Tetragonal Ta2Co2AlP from first principles

This crystal was derived from Ta2Co2AlSb (I-42d) by replacing Sb by P.

Method
We optimised the atoms and lattice with plane-wave HSE06 in VASP, keeping the symmetry. For comparison we relaxed it with r2SCAN (VASP), the machine-learned potential SevenNet-0 and PBEsol (GPAW).

Computing times, on virtual CPUs of a shared Intel Xeon server
Method | k-points | One run
HSE06 (VASP) | 3×3×3 | not given
PBEsol (GPAW) | 6×6×6 | 4.3 min on 4 CPUs
r2SCAN (VASP) | 6×6×6 | not given
SevenNet-0 | n/a | under 1 s on 1 CPU
One run is the wall time to compute the 12-atom cell from scratch, at fixed geometry with those k-points, plus any analysis of its bands, orbitals and charges, which differs between methods. Semilocal runs correct the energies, forces and stresses of HSE06 (VASP) for a coarse k-mesh, and a single run's time leaves them out.

The properties listed below are for a state with no moment on Co. The formation energy's elemental references include orthorhombic P. The HSE06 k-mesh is coarse, which can put its gap about 0.05 eV off.

Properties
Property | Method and value
Band gap (eV) | HSE06 gives 1.18, r2SCAN gives 0.92, PBEsol gives 0.73
Formation energy (eV/atom) | HSE06 gives −0.451, r2SCAN gives −0.531, SevenNet-0 gives −0.453, PBEsol gives −0.568
Volume per atom (Å³) | HSE06 gives 14.51, r2SCAN gives 14.75, SevenNet-0 gives 15.21, PBEsol gives 14.65
Bulk modulus (GPa) | SevenNet-0 gives 184
Harmonic-mean hole mass (m_e) | r2SCAN gives 0.44

In HSE06 the gap is direct; the conduction edge is mainly Co d and Ta d.

Stability
At 0 K, SevenNet-0 finds no imaginary vibration at the zone centre.

Structure
The crystal is tetragonal, I-42d (No. 122), with a = 5.575 Å, c = 11.207 Å. Its sites are Al 4a (0, 0, 0); Co 8d (1/4, 0.235, 0.3750); P 4b (0, 0, 1/2); Ta 8c (0, 0, 0.2477).